Monoclinic Fe4OF7 from first principles

The starting structure is Materials Project mp-763020.

Method
VASP relaxed the atoms and the lattice in PBE+U, with PBE PAW potentials (O, F, Fe_pv), a 520 eV cutoff, Gaussian smearing of 0.05 eV, U = 5.3 eV on Fe d and 4×5×2 k-points along the computed cell's own vectors. r2SCAN was run once at that geometry, with no U, from the same starting spins. The spins are collinear and spin–orbit coupling is left out, so no moment has an orbital part. An atom's moment is the part within a sphere round it, so the atoms' moments needn't add up to the cell's. In a test, such moments on V to Ni lay typically 0.2 to 0.4 μB from measured ordered moments. In a test, a search of spin orders like the one below ended with antiparallel spins for three in four known antiferromagnets, and with parallel ones for seven in eight ferromagnets.

Computing times, on virtual CPUs of a shared Intel Xeon server
Method | k-points | Work | Runs | Total CPU time
PBE+U (VASP) | 4×5×2 | 1 cell of 24 atoms, relaxed | 8 | 29 h
r2SCAN (VASP) | 4×5×2 | 1 cell of 24 atoms, fixed geometry | 1 | 19 h
A total includes any relaxation, mostly from another method's geometry, and further runs for band edges, spin states, other properties or references, whose cells and meshes can differ.

The PBE+U formation energy is against the pure elements, each relaxed by the same method but with no U on Fe. It includes the fitted corrections of Wang et al. (2021) that the Materials Project uses: −0.687 eV for each O, −0.462 eV for each F and −2.256 eV for each Fe. In a test on known compounds, such values lay typically 0.05 eV per atom from measured enthalpies, and over 0.18 in one case of ten. It doesn't show whether the crystal is stable against other compounds.

Structure
The crystal is monoclinic (Pc). Its 24-atom cell in JSON:
{"lattice_angstrom": [[5.8006, 0.0, -0.0112], [0.0, 4.7797, 0.0], [-1.5088, 0.0, 10.7574]], "species": ["O", "O", "F", "F", "F", "F", "F", "F", "F", "F", "F", "F", "F", "F", "F", "F", "Fe", "Fe", "Fe", "Fe", "Fe", "Fe", "Fe", "Fe"], "fractional": [[0.2233, 0.0548, 0.5828], [0.2233, 0.9452, 0.0828], [0.478, 0.0367, 0.3259], [0.7211, 0.0537, 0.0781], [0.9883, 0.0483, 0.8179], [0.478, 0.9633, 0.8259], [0.7211, 0.9463, 0.5781], [0.9883, 0.9517, 0.3179], [0.78, 0.5467, 0.9293], [0.281, 0.559, 0.4089], [0.511, 0.5452, 0.1837], [0.0219, 0.5375, 0.6796], [0.0219, 0.4625, 0.1796], [0.281, 0.441, 0.9089], [0.511, 0.4548, 0.6837], [0.78, 0.4533, 0.4293], [0.0145, 0.7637, 0.5043], [0.4875, 0.7552, 0.0012], [0.2433, 0.7725, 0.2349], [0.75, 0.7465, 0.7533], [0.2433, 0.2275, 0.7349], [0.4875, 0.2448, 0.5012], [0.75, 0.2535, 0.2533], [0.0145, 0.2363, 0.0043]]}

Spin moments in μB, in the same order of atoms:
PBE+U: −0.22 0.22 0.02 −0.01 −0.04 −0.02 0.01 0.04 0.01 0.02 0.04 −0.03 0.03 −0.02 −0.04 −0.01 3.74 3.78 4.31 3.77 −4.31 −3.78 −3.77 −3.74
r2SCAN: −0.16 0.16 −0.01 −0.01 −0.03 0.01 0.01 0.03 0.02 0.01 0.03 0.00 0.00 −0.01 −0.03 −0.02 3.71 3.76 3.99 3.76 −3.99 −3.76 −3.76 −3.71

Results
Property | Method and value
Net spin moment of the 24-atom cell | PBE+U gives 0.00 μB, r2SCAN gives 0.00 μB
Formation energy | PBE+U gives −2.450 eV/atom
Volume | PBE+U gives 12.42 Å³ per atom

In PBE+U the state given has antiparallel spins that cancel, and a gap at the computed k-points. Its spins started with sizes of 5 μB on Fe. The crystal was first relaxed from a start with parallel spins, and two other patterns of signs were then tried at that geometry. The lower lay 47 meV per atom of Fe below the first state, so it was relaxed in its turn and is the one given. The first had parallel spins, with a net moment of 34.00 μB for this cell. An order that wasn't tried may lie lower. The relaxation kept the symmetry of the atoms and their starting spins. Any distortions of under 0.02 Å were then averaged out.